Relaxed structures: Sn2Ge3S2Te3

In Sn2Ge3S2Te3, every Ge atom was replaced by Cd or Pb. Each began in the structure of Sn2Ge3S2Te3, and the atoms and the lattice relaxed within its symmetry.

Sn2Ge3S2Te3 (Cm), relaxed in PBEsol (our DFT code):
{"group": "Cm", "cell": {"a": 7.321, "b": 4.13, "c": 16.868, "beta": 97.62}, "sites": [["Ge", "2a", 0.0141, 0, 0.0022], ["Ge", "2a", 0.1173, 0.5, 0.7962], ["Ge", "2a", 0.2917, 0.5, 0.3986], ["S", "2a", 0.1589, 0.5, 0.0832], ["S", "2a", 0.3685, 0.5, 0.71], ["Sn", "2a", 0.1991, 0, 0.6187], ["Sn", "2a", 0.3856, 0, 0.1786], ["Te", "2a", 0.0685, 0, 0.2951], ["Te", "2a", 0.2796, 0, 0.8977], ["Te", "2a", 0.4697, 0, 0.4987]]}

Sn2Ge3S2Te3 (Cm), relaxed in BEEF-vdW (VASP) (doubtful: it relaxed to a cell whose proportions differ from the given one's by over 8%):
{"group": "Cm", "cell": {"a": 8.067, "b": 4.21, "c": 17.238, "beta": 95.16}, "sites": [["Ge", "2a", 0.0285, 0, 0.0047], ["Ge", "2a", 0.1324, 0.5, 0.7996], ["Ge", "2a", 0.3115, 0.5, 0.4008], ["S", "2a", 0.143, 0.5, 0.0815], ["S", "2a", 0.3451, 0.5, 0.705], ["Sn", "2a", 0.2037, 0, 0.6185], ["Sn", "2a", 0.4004, 0, 0.1826], ["Te", "2a", 0.0594, 0, 0.2928], ["Te", "2a", 0.272, 0, 0.8966], ["Te", "2a", 0.4571, 0, 0.4969]]}

Sn2Pb3S2Te3 (Cm), relaxed in BEEF-vdW (VASP):
{"group": "Cm", "cell": {"a": 7.994, "b": 4.477, "c": 18.393, "beta": 97.58}, "sites": [["Pb", "2a", 0.0912, 0.5, 0.7887], ["Pb", "2a", 0.3012, 0.5, 0.3994], ["Pb", "2a", 0.4982, 0.5, 0.0082], ["S", "2a", 0.1588, 0.5, 0.0957], ["S", "2a", 0.3599, 0.5, 0.6968], ["Sn", "2a", 0.2149, 0, 0.6139], ["Sn", "2a", 0.4123, 0, 0.1841], ["Te", "2a", 0.0714, 0, 0.288], ["Te", "2a", 0.2662, 0, 0.8967], ["Te", "2a", 0.4788, 0, 0.5075]]}

Sn2Pb3S2Te3 (Cm), relaxed in r2SCAN (our DFT code):
{"group": "Cm", "cell": {"a": 7.848, "b": 4.414, "c": 18.062, "beta": 97.66}, "sites": [["Pb", "2a", 0.0896, 0.5, 0.7883], ["Pb", "2a", 0.3005, 0.5, 0.3995], ["Pb", "2a", 0.4969, 0.5, 0.0087], ["S", "2a", 0.1609, 0.5, 0.0961], ["S", "2a", 0.3611, 0.5, 0.6964], ["Sn", "2a", 0.2138, 0, 0.6142], ["Sn", "2a", 0.411, 0, 0.1838], ["Te", "2a", 0.0723, 0, 0.2874], ["Te", "2a", 0.2669, 0, 0.8967], ["Te", "2a", 0.4799, 0, 0.508]]}

Sn2Cd3S2Te3 (C2/m), held on the lattice of Sn2Ge3S2Te3, relaxed in PBEsol (our DFT code):
{"group": "C2/m", "cell": {"a": 7.321, "b": 4.13, "c": 16.866, "beta": 97.63}, "sites": [["Cd", "2b", 0, 0.5, 0], ["Cd", "4i", 0.2012, 0.5, 0.6032], ["S", "4i", 0.1115, 0.5, 0.3121], ["Sn", "4i", 0.0914, 0, 0.7794], ["Te", "2c", 0, 0, 0.5], ["Te", "4i", 0.2063, 0, 0.1033]]}

Sn2Cd3S2Te3 (started in C2/m), held on the lattice of Sn2Ge3S2Te3, relaxed in BEEF-vdW (VASP) (doubtful: it relaxed to a cell whose proportions differ from the given one's by over 8%):
{"group": "Cm", "cell": {"a": 8.062, "b": 4.21, "c": 17.237, "beta": 95.21}, "sites": [["Cd", "2a", 0.0751, 0.5, 0.7982], ["Cd", "2a", 0.2852, 0.5, 0.3979], ["Cd", "2a", 0.4957, 0.5, 0.9976], ["S", "2a", 0.1079, 0.5, 0.0863], ["S", "2a", 0.4628, 0.5, 0.7095], ["Sn", "2a", 0.2041, 0, 0.6172], ["Sn", "2a", 0.3664, 0, 0.1786], ["Te", "2a", 0.0296, 0, 0.2914], ["Te", "2a", 0.0408, 0.5, 0.5044], ["Te", "2a", 0.2854, 0, 0.8979]]}

Sn2Cd3S2Te3 (started in C2/m), held on the lattice of Sn2Ge3S2Te3, relaxed in r2SCAN (our DFT code):
{"group": "Cm", "cell": {"a": 7.831, "b": 4.151, "c": 16.911, "beta": 95.73}, "sites": [["Cd", "2a", 0.0758, 0.5, 0.7975], ["Cd", "2a", 0.285, 0.5, 0.3978], ["Cd", "2a", 0.4952, 0.5, 0.9983], ["S", "2a", 0.118, 0.5, 0.0859], ["S", "2a", 0.4528, 0.5, 0.71], ["Sn", "2a", 0.1968, 0, 0.617], ["Sn", "2a", 0.3736, 0, 0.1788], ["Te", "2a", 0.0316, 0.5, 0.5031], ["Te", "2a", 0.0388, 0, 0.2928], ["Te", "2a", 0.2854, 0, 0.8979]]}
